Relaxed structures: CrNb3S6

One point defect at a time was put into CrNb3S6: S vacancy; Cr-on-Nb antisite (site 2 of 2); N interstitial. The perfect cell has 40 atoms. Its lattice was held, and the atoms relaxed.

A neutral S vacancy in CrNb3S6 (P6322), 40-atom cell, spin-polarized, relaxed in PBEsol:
39
Lattice="2.8553 0 4.9456 -5.7106 0 0 0 -23.7719 0" pbc="T T T"
S -1.866 -13.475 0.002
S -3.813 -7.516 0.019
Nb -5.701 -5.951 0.005
S -3.803 -4.381 0.007
S -1.903 -1.574 0.005
Nb -0.007 -0.001 0.004
S 0.939 -22.199 1.648
S -0.973 -19.387 1.644
Nb -2.881 -17.835 1.645
S -0.974 -16.242 1.64
Cr -2.893 -14.834 1.646
S -4.728 -13.372 1.638
Nb -2.817 -11.871 1.628
S -0.925 -7.54 1.647
S 0.947 -1.575 1.646
Nb -2.862 -23.746 1.65
Nb -2.842 -5.98 1.652
S -0.941 -4.382 1.651
Cr -2.852 -2.982 1.654
S -1.914 -22.201 3.306
Cr -0.016 -20.792 3.298
S 1.881 -19.383 3.3
Nb -0.028 -17.786 3.295
S 1.876 -16.239 3.299
S -1.891 -13.472 3.283
Nb 0.019 -11.937 3.32
S -1.876 -10.328 3.29
Cr 0.012 -8.931 3.322
S -3.793 -7.536 3.3
Nb 0.009 -5.932 3.303
S -3.794 -4.386 3.303
S -1.914 -1.572 3.305
Nb -0.007 -0.028 3.299
S 0.949 -22.198 4.944
S -0.982 -19.385 4.942
Nb 2.828 -17.813 4.943
S -0.99 -16.238 4.942
Nb -2.818 -11.914 4.912
S 1.002 -10.328 4.932

A neutral N interstitial in CrNb3S6 (P6322), 40-atom cell, spin-polarized, relaxed in PBEsol:
41
Lattice="2.8553 0 4.9456 -5.7106 0 0 0 -23.7719 0" pbc="T T T"
S -1.924 -13.513 0.013
Nb -0.034 -11.956 0.031
S -1.933 -10.4 0.05
S -3.833 -7.69 0.098
Nb -0.038 -6.171 0.08
S -3.8 -4.535 0.124
Nb -2.836 -23.551 1.546
S -4.739 -22.02 1.528
S -4.717 -1.407 1.511
S -0.955 -19.339 1.588
Nb -2.858 -17.802 1.606
S -0.946 -16.212 1.609
Cr -2.874 -14.869 1.645
Cr -2.802 -2.891 1.592
S 0.906 -13.524 1.67
Nb -2.897 -11.934 1.682
S 0.909 -10.387 1.674
S -0.977 -7.676 1.74
S -0.985 -4.531 1.726
Nb -2.897 -6.177 1.776
Nb 0.051 -23.616 3.179
S -1.876 -22.035 3.201
Cr 0.019 -20.69 3.223
S -1.846 -1.366 3.161
S -3.79 -19.341 3.258
Nb -0.003 -17.758 3.257
S -3.815 -16.224 3.282
S -1.938 -13.524 3.334
Nb -0.038 -11.978 3.326
S -1.956 -10.394 3.337
Cr -0.056 -9.044 3.366
S 1.897 -7.788 3.401
Nb 0.018 -6.13 3.405
N 1.894 -5.149 3.398
S -3.607 -3.51 3.519
Nb -2.819 -23.597 4.834
S 0.997 -22.033 4.85
S -0.957 -19.35 4.904
Nb -2.852 -17.78 4.908
S -0.964 -16.212 4.905
S 0.963 -1.362 4.877
